Relaxed structures: MgTaPt2

In MgTaPt2, every Mg atom was replaced by Al, Zn or Ag. Each began in the structure of MgTaPt2, and the atoms and the lattice relaxed within its symmetry.

MgTaPt2 (Pmm2), relaxed in PBEsol (our DFT code):
{"group": "Pmm2", "cell": {"a": 2.793, "b": 4.692, "c": 4.845}, "sites": [["Mg", "1a", 0, 0, 0.0038], ["Pt", "1c", 0.5, 0, 0.5207], ["Pt", "1d", 0.5, 0.5, 0.9163], ["Ta", "1b", 0, 0.5, 0.4102]]}

MgTaPt2 (Pmm2), relaxed in r2SCAN-L (VASP):
{"group": "Pmm2", "cell": {"a": 2.822, "b": 4.75, "c": 4.874}, "sites": [["Mg", "1a", 0, 0, 0.9983], ["Pt", "1c", 0.5, 0, 0.5148], ["Pt", "1d", 0.5, 0.5, 0.9223], ["Ta", "1b", 0, 0.5, 0.4157]]}

AlTaPt2 (Pmm2), unstable to distortion according to a learned potential, relaxed in PBEsol (our DFT code):
{"group": "Pmm2", "cell": {"a": 2.757, "b": 4.553, "c": 4.909}, "sites": [["Al", "1a", 0, 0, 0.9987], ["Pt", "1c", 0.5, 0, 0.5427], ["Pt", "1d", 0.5, 0.5, 0.9107], ["Ta", "1b", 0, 0.5, 0.3989]]}

AlTaPt2 (Pmm2), unstable to distortion according to a learned potential, relaxed in r2SCAN-L (VASP):
{"group": "Pmm2", "cell": {"a": 2.779, "b": 4.613, "c": 4.939}, "sites": [["Al", "1a", 0, 0, 0.9939], ["Pt", "1c", 0.5, 0, 0.5391], ["Pt", "1d", 0.5, 0.5, 0.9155], ["Ta", "1b", 0, 0.5, 0.4025]]}

ZnTaPt2 (Pmm2), relaxed in PBEsol (our DFT code):
{"group": "Pmm2", "cell": {"a": 2.763, "b": 4.585, "c": 4.819}, "sites": [["Pt", "1c", 0.5, 0, 0.5335], ["Pt", "1d", 0.5, 0.5, 0.9065], ["Ta", "1b", 0, 0.5, 0.3933], ["Zn", "1a", 0, 0, 0.0178]]}

ZnTaPt2 (Pmm2), relaxed in r2SCAN-L (VASP):
{"group": "Pmm2", "cell": {"a": 2.793, "b": 4.649, "c": 4.869}, "sites": [["Pt", "1c", 0.5, 0, 0.5302], ["Pt", "1d", 0.5, 0.5, 0.9103], ["Ta", "1b", 0, 0.5, 0.3965], ["Zn", "1a", 0, 0, 0.0141]]}

AgTaPt2 (Pmm2), relaxed in PBEsol (our DFT code):
{"group": "Pmm2", "cell": {"a": 2.794, "b": 4.625, "c": 4.891}, "sites": [["Ag", "1a", 0, 0, 0.043], ["Pt", "1c", 0.5, 0, 0.5426], ["Pt", "1d", 0.5, 0.5, 0.8831], ["Ta", "1b", 0, 0.5, 0.3823]]}

AgTaPt2 (Pmm2), relaxed in r2SCAN-L (VASP):
{"group": "Pmm2", "cell": {"a": 2.827, "b": 4.7, "c": 4.948}, "sites": [["Ag", "1a", 0, 0, 0.0409], ["Pt", "1c", 0.5, 0, 0.5399], ["Pt", "1d", 0.5, 0.5, 0.886], ["Ta", "1b", 0, 0.5, 0.3844]]}

AlTaPt2 (Pmm2), held on the lattice of MgTaPt2, relaxed in r2SCAN (our DFT code):
{"group": "Pmm2", "cell": {"a": 2.806, "b": 4.724, "c": 4.858}, "sites": [["Al", "1a", 0, 0, 0.9918], ["Pt", "1c", 0.5, 0, 0.5323], ["Pt", "1d", 0.5, 0.5, 0.9174], ["Ta", "1b", 0, 0.5, 0.4096]]}

AlTaPt2 (Pmm2), held on the lattice of MgTaPt2, relaxed in PBEsol (our DFT code):
{"group": "Pmm2", "cell": {"a": 2.793, "b": 4.692, "c": 4.845}, "sites": [["Al", "1a", 0, 0, 0.9965], ["Pt", "1c", 0.5, 0, 0.5353], ["Pt", "1d", 0.5, 0.5, 0.9136], ["Ta", "1b", 0, 0.5, 0.4058]]}

AlTaPt2 (Pmm2), held on the lattice of MgTaPt2, relaxed in r2SCAN-L (VASP):
{"group": "Pmm2", "cell": {"a": 2.822, "b": 4.749, "c": 4.874}, "sites": [["Al", "1a", 0, 0, 0.9913], ["Pt", "1c", 0.5, 0, 0.5314], ["Pt", "1d", 0.5, 0.5, 0.9187], ["Ta", "1b", 0, 0.5, 0.4097]]}
